Relaxed structures from a DFT study of InP (F-43m) with O on 3.7% of the P sites (7.3×10²⁰ cm⁻³); periodic array of neutral dopants, at the undoped r2SCAN+rVV10 lattice

They can include metastable forms, forms that only their symmetry keeps from distorting, and reference structures, such as a clean host or a free molecule. Many lattices were held, and may come from another functional.

A doped cell (In27P26O), relaxed in r2SCAN on the undoped crystal's lattice:
{"group": "F-43m", "cell": {"a": 17.657}, "sites": [["In", "4a", 0, 0, 0], ["In", "16e", 0.1669, 0.1669, 0.6669], ["In", "16e", 0.1742, 0.1742, 0.3258], ["In", "24f", 0, 0, 0.3333], ["In", "48h", 0.0004, 0.1665, 0.1665], ["O", "4c", 0.25, 0.25, 0.25], ["P", "16e", 0.0833, 0.0833, 0.9167], ["P", "16e", 0.0835, 0.0835, 0.5835], ["P", "24g", 0.0831, 0.25, 0.75], ["P", "48h", 0.0854, 0.0854, 0.2504]]}
